InZr4TiN4 (Cm)

InZr4TiN4 was modelled from ScHf5N4 (C2/m) by replacing Sc by In, then replacing 80% of the Hf by Zr in an ordered pattern, then replacing Hf by Ti.

Method
The geometry is from r2SCAN (VASP, 520 eV cutoff) under symmetry constraints. Values from PBEsol (VASP) and the machine-learned potential PET-OMAD-S follow a separate relaxation.

Computing times, on virtual CPUs of a shared Intel Xeon server
Method | k-points | One run
r2SCAN (VASP) | 10×5×10 | not given
r2SCAN (GPAW) | 10×5×10 | 24 min on 8 CPUs
PBEsol (VASP) | 10×5×10 | not given
PET-OMAD-S | n/a | under 1 s on 1 CPU
One run is the wall time to compute the 10-atom cell from scratch, at fixed geometry with those k-points, plus any analysis of its bands, orbitals and charges, which differs between methods.

The density of states is a broadened average over interpolated bands, and can be 20% or more from the value at the Fermi level itself.

Structure
data_InZr4TiN4
_symmetry_space_group_name_H-M 'Cm'
_symmetry_Int_Tables_number 8
_cell_length_a 13.637
_cell_length_b 3.259
_cell_length_c 6.614
_cell_angle_alpha 90
_cell_angle_beta 104.13
_cell_angle_gamma 90
loop_
_atom_site_label
_atom_site_fract_x
_atom_site_fract_y
_atom_site_fract_z
N1 0.8347 0 0.9347
N2 0.1728 0 0.0891
N3 0.4998 0 0.2517
N4 0.4975 0 0.7427
In1 0.0008 0 0.0016
Zr1 0.9889 0 0.4884
Zr2 0.6777 0 0.3257
Zr3 0.327 0 0.6803
Zr4 0.6656 0 0.8442
Ti1 0.3352 0 0.1415

Properties
Method | Formation energy (eV/atom) | Volume per atom (Å³) | Bulk modulus (GPa) | Density of states at E_F (states/eV per atom)
r2SCAN | −1.045 | 14.25 | n/a | 0.38
PBEsol | −1.013 | 13.96 | n/a | 0.45
PET-OMAD-S | −1.048 | 13.94 | 173 | n/a

It has no band gap in r2SCAN, and the states at the Fermi level are mainly Zr d and Ti d.

Stability
At 0 K, PET-OMAD-S finds no imaginary vibration in a supercell of 80 atoms.